Computed properties of CaHfTa2O8 (P2)

This crystal was derived from MgHfTa2O8 (P2; itself made from LuTaO4 by substitution) by replacing Mg by Ca.

How was it computed?
Structure relaxed by PBE in the program VASP. Relaxed separately: the machine-learned potential MACE-MPA-0.

Computing times, on virtual CPUs of a shared server
Method | k-points | One run
PBE (VASP) | 6×5×5 | 3.2 min on 2 CPUs
MACE-MPA-0 | n/a | under 1 s on 1 CPU
One run is the wall time to compute the 12-atom cell from scratch, at fixed geometry with those k-points, plus any analysis of its bands, orbitals and charges, which differs between methods.

Where are the atoms?
The crystal is monoclinic (P2). Its primitive cell in POSCAR format:
CaHfTa2O8
1.0
4.9599 0 0.1412
0 5.8445 0
-0.3582 0 5.2464
O Ca Hf Ta
8 1 1 2
Direct
0.7357 0.3858 0.6909
0.2643 0.3858 0.309
0.3126 0.5949 0.8044
0.6874 0.5949 0.1956
0.2387 0.8921 0.3741
0.7613 0.8921 0.6259
0.7611 0.1318 0.1661
0.2389 0.1318 0.8339
0 0.8049 0
0 0.1767 0.5
0.5 0.3286 0
0.5 0.6804 0.5

Ca has 6 O at 2.26 to 2.43 Å; Hf has 6 O at 2.08 to 2.16 Å; Ta has 6 O at 1.89 to 2.29 Å.

What does the calculation predict?
Property | PBE | MACE-MPA-0
Band gap (eV) | 4.06 | n/a
Formation energy (eV/atom) | −3.136 | n/a
Volume per atom (Å³) | 12.70 | 12.74
Bulk modulus (GPa) | n/a | 145
Harmonic-mean hole mass (m_e) | 2.42 | n/a

In PBE the gap is nearly direct; the valence edge is mainly O p; the conduction edge is mainly Ta d and Hf d.

What is known of its stability?
At 0 K, MACE-MPA-0 finds no imaginary vibration in a supercell of 48 atoms.